Relaxed structures: Ni6BSi2

In Ni6BSi2, one Si atom in 6 was replaced by Ga or Ge. All runs used one cell of 27 atoms, in which the atoms and the lattice relaxed.

Ni6BSi2 (P31m), relaxed in optPBE-vdW (VASP):
{"group": "P31m", "cell": {"a": 6.117, "c": 2.913}, "sites": [["B", "1a", 0, 0, 0.5001], ["Ni", "3c", 0, 0.39, 0.5001], ["Ni", "3c", 0, 0.756, 0], ["Si", "2b", "1/3", "2/3", 0.9999]]}

Ni6BSi2 (P31m), relaxed in r2SCAN+SOC (our DFT code):
{"group": "P31m", "cell": {"a": 6.062, "c": 2.83}, "sites": [["B", "1a", 0, 0, 0.5001], ["Ni", "3c", 0, 0.3894, 0.5], ["Ni", "3c", 0, 0.7551, 0], ["Si", "2b", "1/3", "2/3", 0.9999]]}

Ni6BSi2 (P31m), relaxed in HSE06 (our DFT code):
{"group": "P31m", "cell": {"a": 6.006, "c": 2.872}, "sites": [["B", "1a", 0, 0, 0.4996], ["Ni", "3c", 0, 0.2445, 0], ["Ni", "3c", 0, 0.6085, 0.4999], ["Si", "2b", "1/3", "2/3", 0.0004]]}

Ni6BSi2 (P31m), relaxed in HSEsol (our DFT code):
{"group": "P31m", "cell": {"a": 5.961, "c": 2.843}, "sites": [["B", "1a", 0, 0, 0.4996], ["Ni", "3c", 0, 0.2449, 0], ["Ni", "3c", 0, 0.6091, 0.4999], ["Si", "2b", "1/3", "2/3", 0.0004]]}

Ga substituting for Si in Ni6BSi2 (P31m), 1 in 6, relaxed in r2SCAN (our DFT code):
{"group": "R3", "cell": {"a": 10.563, "c": 8.467}, "sites": [["B", "9b", 0.0013, 0.6616, 0.5001], ["Ga", "3a", 0, 0, 0.3318], ["Ni", "9b", 0.0766, 0.5858, 0.0033], ["Ni", "9b", 0.0814, 0.831, 0.0037], ["Ni", "9b", 0.082, 0.5846, 0.3267], ["Ni", "9b", 0.1974, 0.0712, 0.8336], ["Ni", "9b", 0.1985, 0.4547, 0.8307], ["Ni", "9b", 0.1986, 0.4578, 0.1689], ["Si", "3a", 0, 0, 0.0076], ["Si", "3a", 0, 0, 0.6592], ["Si", "9b", 0, 0.3344, 0.0001]]}

Ga substituting for Si in Ni6BSi2 (P31m), 1 in 6, relaxed in PBEsol (our DFT code):
{"group": "R3", "cell": {"a": 10.561, "c": 8.433}, "sites": [["B", "9b", 0.0011, 0.6619, 0.1668], ["Ga", "3a", 0, 0, 0.9985], ["Ni", "9b", 0.077, 0.5857, 0.6697], ["Ni", "9b", 0.0817, 0.8312, 0.6701], ["Ni", "9b", 0.0821, 0.8309, 0.3272], ["Ni", "9b", 0.1984, 0.072, 0.5003], ["Ni", "9b", 0.1991, 0.4551, 0.4972], ["Ni", "9b", 0.1992, 0.458, 0.8357], ["Si", "3a", 0, 0, 0.3268], ["Si", "3a", 0, 0, 0.6734], ["Si", "9b", 0.0002, 0.3346, 0.6668]]}

Ga substituting for Si in Ni6BSi2 (P31m), 1 in 6, relaxed in optPBE-vdW (VASP):
{"group": "R3", "cell": {"a": 10.663, "c": 8.711}, "sites": [["B", "9b", 0.0023, 0.6598, 0.5001], ["Ga", "3a", 0, 0, 0.3313], ["Ni", "9b", 0.0756, 0.586, 0.0041], ["Ni", "9b", 0.0808, 0.8309, 0.0055], ["Ni", "9b", 0.0812, 0.5844, 0.3242], ["Ni", "9b", 0.1942, 0.0699, 0.833], ["Ni", "9b", 0.1973, 0.4531, 0.8319], ["Ni", "9b", 0.1976, 0.4575, 0.1682], ["Si", "3a", 0, 0, 0.0107], ["Si", "3a", 0, 0, 0.6561], ["Si", "9b", 0.0014, 0.3339, 0.3336]]}

Ga substituting for Si in Ni6BSi2 (P31m), 1 in 6, relaxed in r2SCAN+SOC (our DFT code):
{"group": "R3", "cell": {"a": 10.564, "c": 8.466}, "sites": [["B", "9b", 0.0013, 0.6616, 0.5001], ["Ga", "3a", 0, 0, 0.3318], ["Ni", "9b", 0.0766, 0.5858, 0.0032], ["Ni", "9b", 0.0814, 0.831, 0.0037], ["Ni", "9b", 0.082, 0.5846, 0.3267], ["Ni", "9b", 0.1974, 0.0712, 0.8336], ["Ni", "9b", 0.1984, 0.4547, 0.8307], ["Ni", "9b", 0.1986, 0.4579, 0.1689], ["Si", "3a", 0, 0, 0.0076], ["Si", "3a", 0, 0, 0.6592], ["Si", "9b", 0, 0.3344, 0.0001]]}

Ga substituting for Si in Ni6BSi2 (P31m), 1 in 6, relaxed in HSE06 (our DFT code):
{"group": "R3", "cell": {"a": 10.477, "c": 8.582}, "sites": [["B", "9b", 0.0016, 0.662, 0.5001], ["Ga", "3a", 0, 0, 0.332], ["Ni", "9b", 0.0763, 0.586, 0.0031], ["Ni", "9b", 0.0806, 0.8304, 0.0034], ["Ni", "9b", 0.0819, 0.5847, 0.3271], ["Ni", "9b", 0.1965, 0.0694, 0.8336], ["Ni", "9b", 0.197, 0.455, 0.8308], ["Ni", "9b", 0.1971, 0.4577, 0.1689], ["Si", "3a", 0, 0, 0.0073], ["Si", "3a", 0, 0, 0.6591], ["Si", "9b", 0.0002, 0.3345, 0.0001]]}

Ga substituting for Si in Ni6BSi2 (P31m), 1 in 6, relaxed in HSEsol (our DFT code):
{"group": "R3", "cell": {"a": 10.4, "c": 8.487}, "sites": [["B", "9b", 0.0014, 0.6624, 0.1668], ["Ga", "3a", 0, 0, 0.9988], ["Ni", "9b", 0.0767, 0.5858, 0.6695], ["Ni", "9b", 0.081, 0.8308, 0.6698], ["Ni", "9b", 0.0821, 0.8309, 0.3277], ["Ni", "9b", 0.1975, 0.0702, 0.5003], ["Ni", "9b", 0.1977, 0.4555, 0.4974], ["Ni", "9b", 0.1979, 0.4579, 0.8356], ["Si", "3a", 0, 0, 0.3266], ["Si", "3a", 0, 0, 0.6733], ["Si", "9b", 0.0003, 0.3345, 0.6667]]}

Ge substituting for Si in Ni6BSi2 (P31m), 1 in 6, relaxed in r2SCAN (our DFT code):
{"group": "R3", "cell": {"a": 10.511, "c": 8.56}, "sites": [["B", "9b", 0.0025, 0.669, 0.8334], ["Ge", "3a", 0, 0, 0.3334], ["Ni", "9b", 0.0794, 0.5859, 0.002], ["Ni", "9b", 0.0813, 0.8301, 0.6642], ["Ni", "9b", 0.0815, 0.5847, 0.6673], ["Ni", "9b", 0.2003, 0.4594, 0.1706], ["Ni", "9b", 0.2011, 0.459, 0.8289], ["Ni", "9b", 0.2026, 0.0733, 0.8338], ["Si", "3a", 0, 0, 0.667], ["Si", "3a", 0, 0, 0.9992], ["Si", "9b", 0.0002, 0.3326, 0.3333]]}

Ge substituting for Si in Ni6BSi2 (P31m), 1 in 6, relaxed in PBEsol (our DFT code):
{"group": "R3", "cell": {"a": 10.513, "c": 8.519}, "sites": [["B", "9b", 0.0025, 0.6691, 0.5001], ["Ge", "3a", 0, 0, 0.9999], ["Ni", "9b", 0.0795, 0.5857, 0.6686], ["Ni", "9b", 0.0814, 0.8303, 0.3307], ["Ni", "9b", 0.0816, 0.5845, 0.3341], ["Ni", "9b", 0.2008, 0.4594, 0.837], ["Ni", "9b", 0.2014, 0.4589, 0.4958], ["Ni", "9b", 0.2027, 0.0738, 0.5005], ["Si", "3a", 0, 0, 0.3334], ["Si", "3a", 0, 0, 0.6663], ["Si", "9b", 0.0003, 0.3327, 0]]}

Ge substituting for Si in Ni6BSi2 (P31m), 1 in 6, relaxed in optPBE-vdW (VASP):
{"group": "R3", "cell": {"a": 10.622, "c": 8.788}, "sites": [["B", "9b", 0.0034, 0.67, 0.5001], ["Ge", "3a", 0, 0, 0.0001], ["Ni", "9b", 0.0787, 0.586, 0.6693], ["Ni", "9b", 0.0812, 0.8296, 0.3297], ["Ni", "9b", 0.0815, 0.8299, 0.6678], ["Ni", "9b", 0.1994, 0.4588, 0.8368], ["Ni", "9b", 0.2004, 0.4582, 0.4965], ["Ni", "9b", 0.201, 0.0724, 0.5001], ["Si", "3a", 0, 0, 0.3317], ["Si", "3a", 0, 0, 0.6677], ["Si", "9b", 0.0002, 0.333, 0]]}

Ge substituting for Si in Ni6BSi2 (P31m), 1 in 6, relaxed in r2SCAN+SOC (our DFT code):
{"group": "R3", "cell": {"a": 10.514, "c": 8.556}, "sites": [["B", "9b", 0.0024, 0.6689, 0.5001], ["Ge", "3a", 0, 0, 0], ["Ni", "9b", 0.0794, 0.5858, 0.6686], ["Ni", "9b", 0.0813, 0.8301, 0.3309], ["Ni", "9b", 0.0815, 0.5847, 0.3339], ["Ni", "9b", 0.2004, 0.4594, 0.8372], ["Ni", "9b", 0.2011, 0.4591, 0.4956], ["Ni", "9b", 0.2027, 0.0733, 0.5005], ["Si", "3a", 0, 0, 0.3338], ["Si", "3a", 0, 0, 0.6658], ["Si", "9b", 0.0002, 0.3326, 0]]}

Ge substituting for Si in Ni6BSi2 (P31m), 1 in 6, relaxed in HSE06 (our DFT code):
{"group": "R3", "cell": {"a": 10.435, "c": 8.649}, "sites": [["B", "9b", 0.0007, 0.6644, 0.5002], ["Ge", "3a", 0, 0, 0.3332], ["Ni", "9b", 0.0789, 0.5857, 0.0016], ["Ni", "9b", 0.0812, 0.8299, 0.664], ["Ni", "9b", 0.0814, 0.8299, 0.0011], ["Ni", "9b", 0.1994, 0.4598, 0.1695], ["Ni", "9b", 0.1997, 0.4591, 0.8301], ["Ni", "9b", 0.2012, 0.0716, 0.8338], ["Si", "3a", 0, 0, 0.0004], ["Si", "3a", 0, 0, 0.6657], ["Si", "9b", 0.0002, 0.3339, 0.9999]]}

Ge substituting for Si in Ni6BSi2 (P31m), 1 in 6, relaxed in HSEsol (our DFT code):
{"group": "R3", "cell": {"a": 10.355, "c": 8.561}, "sites": [["B", "9b", 0.0007, 0.6645, 0.1668], ["Ge", "3a", 0, 0, 0.9998], ["Ni", "9b", 0.0792, 0.5855, 0.6682], ["Ni", "9b", 0.0814, 0.8302, 0.3308], ["Ni", "9b", 0.0816, 0.8302, 0.6679], ["Ni", "9b", 0.2, 0.46, 0.8362], ["Ni", "9b", 0.2002, 0.4592, 0.4967], ["Ni", "9b", 0.2016, 0.0721, 0.5005], ["Si", "3a", 0, 0, 0.3326], ["Si", "3a", 0, 0, 0.667], ["Si", "9b", 0.0002, 0.3339, 0.6665]]}
